Cu2SnSTeSe (P21)

This crystal was built from Cu2SnSSe2 (Cmc21) by replacing 50% of the Se by Te in an ordered pattern.

Method
Structure relaxed by r2SCAN in our DFT code. Relaxed separately: the hybrid HSE06 (our DFT code) and PBEsol (our DFT code).

Computing times, on virtual CPUs of a shared Intel Xeon server
Method | k-points | One run
r2SCAN (our DFT code) | 5×5×5 | 3.9 min on 2 CPUs
PBEsol (our DFT code) | 5×5×5 | 4 min on 1 CPU
TM (VASP) | 5×5×5 | not given
M06-HF (VASP) | 3×3×3 | not given
HSE06 (our DFT code) | 5×5×5 | 3.4 min on 16 CPUs
One run is the wall time to compute the 12-atom cell from scratch, at fixed geometry with those k-points, plus any analysis of its bands, orbitals and charges, which differs between methods.

Spin-orbit coupling is left out of the properties listed below, though the crystal holds Te. The formation energy's elemental references include the S8 molecule.

Structure
The crystal is monoclinic (P21). Its primitive cell in POSCAR format:
Cu2SnSTeSe
1.0
6.093 -3.4707 0
6.1204 3.5182 0
0 0 6.7028
S Cu Te Se Sn
2 4 2 2 2
Direct
0.3207 0.6755 0.1122
0.6793 0.3245 0.6122
0.3165 0.9865 0.0165
0.6835 0.0135 0.5165
0.0308 0.6512 0.9908
0.9692 0.3488 0.4908
0.3273 0.0228 0.6364
0.6727 0.9772 0.1364
0.9829 0.6611 0.6327
0.0171 0.3389 0.1327
0.3227 0.661 0.4958
0.6773 0.339 0.9958

Stability
At 0 K, r2SCAN finds no imaginary vibration at the zone centre. Its r2SCAN energy of mixing from Cu2SnSSe2 and Cu2SnSTe2 in the Cmc21 structure is +5 meV/atom.

Properties
Band gap (eV): r2SCAN gives 0.05, HSE06 gives 0.60, PBEsol gives 0.00
Formation energy (eV/atom): r2SCAN gives −0.282, HSE06 gives −0.328, PBEsol gives −0.210
Volume per atom (Å³): r2SCAN gives 23.84, HSE06 gives 24.16, PBEsol gives 23.26
Harmonic-mean electron mass (m_e): HSE06 gives 0.091

The r2SCAN gap is so narrow that the bands may be crossed or inverted. M06-HF typically makes a semiconductor's gap 4.5 eV too wide. The hybrid M06-HF in the program VASP disagrees on the band gap, giving 5.68 eV. r2SCAN+D3(BJ)-ATM in our DFT code has no result, as its electronic state failed the program's own checks.